Relaxed structures: GaAl3Sb4

In GaAl3Sb4, one Al atom in 12 (site 1 of 3) was replaced by Mg, Zn or Cd. All runs used one cell of 32 atoms, in which the atoms and the lattice relaxed.

GaAl3Sb4 (Cc), relaxed in r2SCAN (our DFT code):
{"group": "Cc", "cell": {"a": 8.729, "b": 17.442, "c": 7.551, "beta": 125.31}, "sites": [["Al", "4a", 0.437, 0.4378, 0.9996], ["Al", "4a", 0.4375, 0.3123, 0.5003], ["Al", "4a", 0.4381, 0.1869, 0.0006], ["Ga", "4a", 0.4375, 0.0622, 0.4999], ["Sb", "4a", 0.3111, 0.4373, 0.249], ["Sb", "4a", 0.3128, 0.0619, 0.7491], ["Sb", "4a", 0.3129, 0.1868, 0.2508], ["Sb", "4a", 0.313, 0.3123, 0.7508]]}

GaAl3Sb4 (Cc), relaxed in PBEsol (our DFT code):
{"group": "Cc", "cell": {"a": 8.703, "b": 17.383, "c": 7.524, "beta": 125.33}, "sites": [["Al", "4a", 0.4371, 0.4378, 0.9997], ["Al", "4a", 0.4375, 0.3123, 0.5003], ["Al", "4a", 0.4381, 0.1868, 0.0006], ["Ga", "4a", 0.4375, 0.0621, 0.4999], ["Sb", "4a", 0.3108, 0.4372, 0.2488], ["Sb", "4a", 0.313, 0.0618, 0.749], ["Sb", "4a", 0.313, 0.1867, 0.2509], ["Sb", "4a", 0.313, 0.3123, 0.7508]]}

GaAl3Sb4 (Cc), relaxed in HSE06 (VASP):
{"group": "Cc", "cell": {"a": 8.718, "b": 17.433, "c": 7.546, "beta": 125.29}, "sites": [["Al", "4a", 0.0621, 0.1871, 0.9996], ["Al", "4a", 0.0625, 0.3124, 0.4998], ["Al", "4a", 0.0629, 0.4377, 0.0004], ["Ga", "4a", 0.0625, 0.0623, 0.5], ["Sb", "4a", 0.1872, 0.3123, 0.2495], ["Sb", "4a", 0.1872, 0.187, 0.7494], ["Sb", "4a", 0.1873, 0.0621, 0.2505], ["Sb", "4a", 0.1884, 0.4373, 0.7507]]}

GaAl3Sb4 (Cc), relaxed in LDA (CP2K):
{"group": "Cc", "cell": {"a": 8.622, "b": 17.224, "c": 7.456, "beta": 125.33}, "sites": [["Al", "4a", 0.1872, 0.0623, 0.9997], ["Al", "4a", 0.1874, 0.3122, 0.0003], ["Al", "4a", 0.1875, 0.4368, 0.4995], ["Ga", "4a", 0.1876, 0.1879, 0.5001], ["Sb", "4a", 0.3121, 0.1873, 0.251], ["Sb", "4a", 0.3122, 0.0632, 0.7493], ["Sb", "4a", 0.3123, 0.4377, 0.2492], ["Sb", "4a", 0.3137, 0.3119, 0.7509]]}

Mg substituting for Al (site 1 of 3) in GaAl3Sb4 (Cc), 1 in 12, relaxed in r2SCAN (our DFT code):
32
Lattice="-8.7341 -0.0005 0.0024 -4.3666 8.7607 -0.0001 0.0034 0.0019 -12.3571" pbc="T T T"
Mg -2.712 1.098 -12.337
Ga -11.459 5.492 -12.32
Al -7.096 5.451 -12.325
Sb -7.101 3.253 -10.807
Sb -2.72 3.367 -10.761
Sb -7.095 7.591 -10.764
Sb -11.461 7.686 -10.815
Ga -9.278 3.314 -9.254
Al -4.909 3.313 -9.254
Al -9.271 7.635 -9.258
Al -4.916 7.651 -9.259
Sb -9.284 1.111 -7.738
Sb -4.905 1.094 -7.739
Sb -9.271 5.465 -7.696
Sb -4.919 5.482 -7.698
Al -7.091 1.108 -6.191
Al -2.729 1.093 -6.174
Al -2.73 5.435 -6.174
Ga -7.092 5.505 -6.174
Sb -7.091 3.323 -4.669
Sb -11.46 7.646 -4.685
Sb -2.741 3.271 -4.614
Sb -7.095 7.665 -4.626
Al -9.259 3.291 -3.088
Ga -4.939 3.29 -3.087
Al -9.307 7.672 -3.095
Al -4.88 7.654 -3.101
Sb -9.224 1.091 -1.619
Sb -4.958 1.108 -1.609
Sb -9.29 5.483 -1.533
Sb -4.906 5.466 -1.535
Al -7.098 1.09 -0.032

Mg substituting for Al (site 1 of 3) in GaAl3Sb4 (Cc), 1 in 12, relaxed in PBEsol (our DFT code):
32
Lattice="-8.7074 -0.0006 0.0015 -4.3531 8.7316 0.0009 0.0021 -0.0003 -12.3045" pbc="T T T"
Mg -2.703 1.091 -12.282
Al -7.076 5.427 -12.275
Ga -11.427 5.473 -12.269
Sb -7.082 3.236 -10.761
Sb -11.427 7.659 -10.772
Sb -2.71 3.354 -10.715
Sb -7.074 7.561 -10.717
Ga -9.249 3.304 -9.215
Al -4.896 3.302 -9.216
Al -9.247 7.608 -9.218
Al -4.899 7.625 -9.218
Sb -9.256 1.109 -7.708
Sb -4.89 1.09 -7.708
Sb -9.241 5.444 -7.662
Sb -4.906 5.463 -7.663
Al -7.071 1.106 -6.165
Al -2.721 1.088 -6.147
Al -2.722 5.41 -6.147
Ga -7.071 5.491 -6.146
Sb -7.068 3.315 -4.651
Sb -11.425 7.618 -4.669
Sb -2.735 3.257 -4.589
Sb -7.074 7.638 -4.602
Al -9.23 3.282 -3.076
Ga -4.928 3.28 -3.074
Al -9.282 7.647 -3.082
Al -4.863 7.627 -3.088
Sb -9.198 1.086 -1.613
Sb -4.937 1.106 -1.601
Sb -4.889 5.446 -1.527
Sb -9.265 5.465 -1.524
Al -7.075 1.086 -0.038

Mg substituting for Al (site 1 of 3) in GaAl3Sb4 (Cc), 1 in 12, relaxed in HSE06 (VASP):
32
Lattice="-8.7124 0.0018 -0.0037 -4.358 8.7319 -0.0241 -0.0053 0.0313 -12.3825" pbc="T T T"
Mg -2.721 1.11 -12.363
Ga -11.443 5.504 -12.384
Al -7.087 5.465 -12.377
Sb -11.44 7.697 -10.862
Sb -7.084 3.279 -10.847
Sb -2.727 3.389 -10.795
Sb -7.083 7.594 -10.8
Ga -9.264 3.316 -9.293
Al -4.905 3.314 -9.286
Al -9.262 7.631 -9.302
Al -4.907 7.636 -9.298
Sb -9.264 1.123 -7.758
Sb -4.899 1.113 -7.754
Sb -9.263 5.477 -7.73
Sb -4.902 5.482 -7.726
Al -7.082 1.109 -6.209
Al -2.726 1.102 -6.192
Al -2.728 5.43 -6.194
Ga -7.084 5.498 -6.209
Sb -7.083 3.323 -4.693
Sb -11.437 7.639 -4.706
Sb -7.082 7.663 -4.655
Sb -2.73 3.278 -4.631
Al -9.238 3.287 -3.111
Ga -4.935 3.283 -3.113
Al -9.285 7.65 -3.128
Al -4.88 7.639 -3.128
Sb -9.204 1.105 -1.626
Sb -4.945 1.113 -1.62
Sb -9.26 5.475 -1.559
Sb -4.902 5.465 -1.56
Al -7.08 1.084 -0.041

Mg substituting for Al (site 1 of 3) in GaAl3Sb4 (Cc), 1 in 12, relaxed in LDA (CP2K):
32
Lattice="-8.6203 -0.0001 0.0036 -4.3101 8.6541 0.0011 0.005 0.001 -12.2091" pbc="T T T"
Mg -2.647 1.084 -12.173
Ga -11.312 5.426 -12.175
Al -7.005 5.382 -12.182
Sb -7.01 3.214 -10.678
Sb -11.314 7.591 -10.685
Sb -2.686 3.331 -10.628
Sb -7.004 7.489 -10.628
Ga -9.156 3.275 -9.14
Al -4.849 3.273 -9.141
Al -9.157 7.542 -9.143
Al -4.85 7.556 -9.145
Sb -4.844 1.081 -7.647
Sb -0.545 1.098 -7.649
Sb -9.151 5.399 -7.602
Sb -4.854 5.415 -7.604
Al -7.002 1.096 -6.116
Al -2.696 1.079 -6.101
Ga -7 5.441 -6.099
Al -2.694 5.365 -6.1
Sb -2.707 3.23 -4.558
Sb -7 3.284 -4.614
Sb -11.311 7.551 -4.63
Sb -7.005 7.573 -4.568
Al -9.14 3.258 -3.053
Al -9.187 7.579 -3.056
Al -4.817 7.555 -3.067
Ga -4.877 3.25 -3.049
Sb -9.086 1.077 -1.61
Sb -4.882 1.094 -1.585
Sb -9.173 5.417 -1.514
Sb -4.845 5.399 -1.517
Al -6.997 1.077 -0.023

Zn substituting for Al (site 1 of 3) in GaAl3Sb4 (Cc), 1 in 12, relaxed in r2SCAN (our DFT code):
32
Lattice="-8.7089 0 0.0059 -4.3545 8.7247 0 0.0083 0.0041 -12.2978" pbc="T T T"
Zn -2.704 1.104 -12.288
Ga -2.711 5.443 -12.267
Al -7.069 5.46 -12.267
Sb -7.079 3.258 -10.758
Sb -2.711 3.256 -10.789
Sb -11.424 7.641 -10.766
Sb -7.07 7.67 -10.794
Ga -9.265 3.286 -9.235
Al -4.878 3.285 -9.234
Al -9.224 7.619 -9.241
Al -4.913 7.635 -9.243
Sb -9.253 1.108 -7.701
Sb -4.89 1.09 -7.703
Sb -9.242 5.444 -7.683
Sb -4.903 5.462 -7.685
Al -7.067 1.105 -6.152
Al -2.718 1.089 -6.144
Al -2.718 5.443 -6.144
Ga -7.069 5.454 -6.143
Sb -7.066 3.29 -4.608
Sb -2.73 3.269 -4.595
Sb -11.426 7.638 -4.619
Sb -7.073 7.625 -4.606
Al -4.884 7.641 -3.056
Al -9.258 7.657 -3.05
Al -9.247 3.26 -3.043
Ga -4.901 3.256 -3.042
Sb -4.865 1.104 -1.515
Sb -0.574 1.088 -1.525
Sb -4.891 5.443 -1.525
Sb -9.263 5.46 -1.521
Al -7.079 1.086 -0.031

Zn substituting for Al (site 1 of 3) in GaAl3Sb4 (Cc), 1 in 12, relaxed in PBEsol (our DFT code):
32
Lattice="-8.6794 0.0004 0.0032 -4.3401 8.6944 0.0009 0.0046 0.0011 -12.2465" pbc="T T T"
Zn -2.699 1.1 -12.238
Al -7.05 5.437 -12.216
Ga -2.707 5.421 -12.214
Sb -2.703 3.235 -10.75
Sb -7.049 7.649 -10.758
Sb -7.06 3.24 -10.714
Sb -11.388 7.611 -10.724
Ga -9.24 3.275 -9.201
Al -4.863 3.273 -9.198
Al -9.194 7.59 -9.205
Al -4.902 7.608 -9.206
Sb -9.223 1.105 -7.674
Sb -4.874 1.084 -7.674
Sb -9.211 5.421 -7.653
Sb -4.89 5.441 -7.653
Al -7.046 1.102 -6.129
Al -2.71 1.083 -6.118
Ga -7.048 5.434 -6.117
Al -2.712 5.422 -6.118
Sb -7.041 3.278 -4.588
Sb -2.723 3.255 -4.573
Sb -11.389 7.611 -4.601
Sb -7.051 7.594 -4.585
Al -9.216 3.247 -3.032
Ga -4.887 3.244 -3.029
Al -9.229 7.632 -3.036
Al -4.869 7.615 -3.04
Sb -4.838 1.101 -1.503
Sb -0.581 1.083 -1.512
Sb -9.233 5.44 -1.515
Sb -4.872 5.421 -1.518
Al -7.054 1.082 -0.038

Zn substituting for Al (site 1 of 3) in GaAl3Sb4 (Cc), 1 in 12, relaxed in LDA (CP2K):
32
Lattice="-8.6012 -0.0001 0.0027 -4.3005 8.6145 -0.0003 0.0039 0.0024 -12.1366" pbc="T T T"
Zn -2.676 1.089 -12.129
Al -6.987 5.388 -12.108
Ga -2.683 5.373 -12.106
Sb -2.68 3.206 -10.653
Sb -6.985 7.577 -10.659
Sb -6.994 3.213 -10.62
Sb -11.286 7.544 -10.628
Ga -9.156 3.244 -9.118
Al -4.82 3.242 -9.116
Al -9.112 7.522 -9.122
Al -4.857 7.539 -9.123
Sb -9.14 1.093 -7.603
Sb -4.831 1.075 -7.604
Sb -9.13 5.374 -7.586
Sb -4.844 5.391 -7.587
Al -6.983 1.091 -6.073
Al -2.686 1.074 -6.063
Ga -6.985 5.385 -6.064
Al -2.688 5.373 -6.065
Sb -11.286 7.54 -4.561
Sb -6.98 3.248 -4.548
Sb -2.697 3.227 -4.534
Sb -6.987 7.527 -4.544
Al -9.134 3.218 -3.006
Ga -4.844 3.215 -3.003
Al -4.825 7.545 -3.015
Al -9.146 7.561 -3.012
Sb -4.798 1.089 -1.491
Sb -0.573 1.074 -1.5
Sb -9.148 5.39 -1.503
Sb -4.83 5.374 -1.506
Al -6.991 1.072 -0.036

Cd substituting for Al (site 1 of 3) in GaAl3Sb4 (Cc), 1 in 12, relaxed in r2SCAN (our DFT code):
32
Lattice="-8.6869 -0.0003 -0.0006 -4.3431 8.7663 0.0016 -0.0009 -0.0026 -12.4208" pbc="T T T"
Al -7.061 1.09 -12.4
Cd -2.706 1.097 -12.389
Ga -11.402 5.489 -12.391
Al -7.062 5.452 -12.395
Sb -7.066 3.266 -10.858
Sb -11.402 7.673 -10.868
Sb -2.709 3.371 -10.817
Sb -7.057 7.582 -10.818
Ga -9.233 3.315 -9.296
Al -4.887 3.312 -9.294
Al -9.225 7.639 -9.299
Al -4.891 7.654 -9.298
Sb -9.236 1.11 -7.782
Sb -4.88 1.092 -7.78
Sb -9.223 5.468 -7.738
Sb -4.894 5.482 -7.737
Al -7.056 1.107 -6.224
Al -2.717 1.091 -6.206
Al -2.717 5.438 -6.205
Ga -7.057 5.507 -6.209
Sb -7.055 3.325 -4.699
Sb -11.4 7.648 -4.715
Sb -7.057 7.667 -4.655
Sb -2.726 3.271 -4.642
Al -9.213 3.308 -3.108
Ga -4.913 3.305 -3.11
Al -4.857 7.642 -3.121
Al -9.257 7.659 -3.12
Sb -9.146 1.089 -1.656
Sb -4.959 1.107 -1.65
Sb -9.239 5.486 -1.54
Sb -4.879 5.467 -1.542

Cd substituting for Al (site 1 of 3) in GaAl3Sb4 (Cc), 1 in 12, relaxed in PBEsol (our DFT code):
32
Lattice="-8.6613 -0.0004 0.0002 -4.3303 8.7339 0.0016 0.0003 -0.0021 -12.3617" pbc="T T T"
Al -7.039 1.086 -12.349
Cd -2.697 1.094 -12.336
Al -7.039 5.433 -12.335
Ga -11.367 5.466 -12.33
Sb -7.047 3.252 -10.806
Sb -2.698 3.349 -10.772
Sb -11.367 7.644 -10.818
Sb -7.036 7.566 -10.774
Ga -9.205 3.303 -9.253
Al -4.871 3.3 -9.252
Al -9.197 7.611 -9.256
Al -4.875 7.629 -9.254
Sb -9.208 1.109 -7.745
Sb -4.865 1.089 -7.744
Sb -9.194 5.445 -7.701
Sb -4.88 5.463 -7.701
Al -7.035 1.105 -6.193
Al -2.707 1.087 -6.174
Al -2.708 5.414 -6.176
Ga -7.036 5.488 -6.178
Sb -7.032 3.315 -4.675
Sb -11.366 7.62 -4.693
Sb -2.72 3.258 -4.615
Sb -7.036 7.637 -4.63
Al -9.184 3.295 -3.091
Ga -4.9 3.291 -3.092
Al -9.23 7.634 -3.101
Al -4.841 7.614 -3.104
Sb -9.133 1.085 -1.638
Sb -4.932 1.105 -1.631
Sb -4.862 5.445 -1.533
Sb -9.214 5.466 -1.53

Cd substituting for Al (site 1 of 3) in GaAl3Sb4 (Cc), 1 in 12, relaxed in HSE06 (VASP):
32
Lattice="-8.6823 0.0016 -0.0001 -4.3428 8.7497 0.0018 -0.0002 -0.0026 -12.4284" pbc="T T T"
Al -7.06 1.09 -12.402
Cd -2.712 1.093 -12.394
Al -7.056 5.446 -12.406
Ga -11.396 5.481 -12.406
Sb -7.059 3.264 -10.863
Sb -11.396 7.661 -10.869
Sb -2.712 3.367 -10.818
Sb -7.054 7.564 -10.815
Ga -9.227 3.309 -9.301
Al -4.885 3.306 -9.296
Al -9.223 7.628 -9.301
Al -4.886 7.637 -9.3
Sb -4.877 1.091 -7.781
Sb -0.548 1.103 -7.782
Sb -9.223 5.461 -7.74
Sb -4.889 5.471 -7.739
Al -7.053 1.102 -6.229
Al -2.713 1.091 -6.209
Al -2.716 5.428 -6.21
Ga -7.056 5.5 -6.214
Sb -7.054 3.315 -4.707
Sb -11.395 7.633 -4.716
Sb -7.054 7.658 -4.654
Sb -2.72 3.265 -4.645
Al -9.203 3.303 -3.115
Ga -4.913 3.301 -3.12
Al -9.253 7.643 -3.125
Al -4.855 7.63 -3.127
Sb -9.141 1.09 -1.658
Sb -4.968 1.104 -1.656
Sb -9.23 5.475 -1.542
Sb -4.88 5.461 -1.545

Cd substituting for Al (site 1 of 3) in GaAl3Sb4 (Cc), 1 in 12, relaxed in LDA (CP2K):
32
Lattice="-8.5817 -0.0002 -0.0006 -4.2906 8.6549 0.0015 -0.0008 -0.0025 -12.2534" pbc="T T T"
Al -6.975 1.076 -12.237
Cd -2.673 1.084 -12.225
Ga -11.264 5.417 -12.225
Al -6.976 5.384 -12.229
Sb -6.981 3.224 -10.714
Sb -2.675 3.321 -10.675
Sb -6.972 7.492 -10.676
Sb -11.264 7.576 -10.723
Ga -9.119 3.272 -9.172
Al -4.828 3.27 -9.171
Al -9.115 7.543 -9.175
Al -4.831 7.558 -9.174
Sb -9.124 1.096 -7.677
Sb -4.821 1.079 -7.676
Sb -9.113 5.398 -7.634
Sb -4.834 5.413 -7.635
Al -6.971 1.095 -6.139
Al -2.683 1.078 -6.121
Ga -6.972 5.438 -6.124
Al -2.685 5.366 -6.122
Sb -11.262 7.55 -4.651
Sb -2.693 3.229 -4.577
Sb -6.97 3.283 -4.634
Sb -6.972 7.57 -4.589
Al -9.101 3.266 -3.065
Ga -4.855 3.262 -3.067
Al -4.798 7.545 -3.077
Al -9.145 7.564 -3.076
Sb -9.043 1.075 -1.628
Sb -4.891 1.093 -1.62
Sb -9.128 5.417 -1.519
Sb -4.819 5.397 -1.52
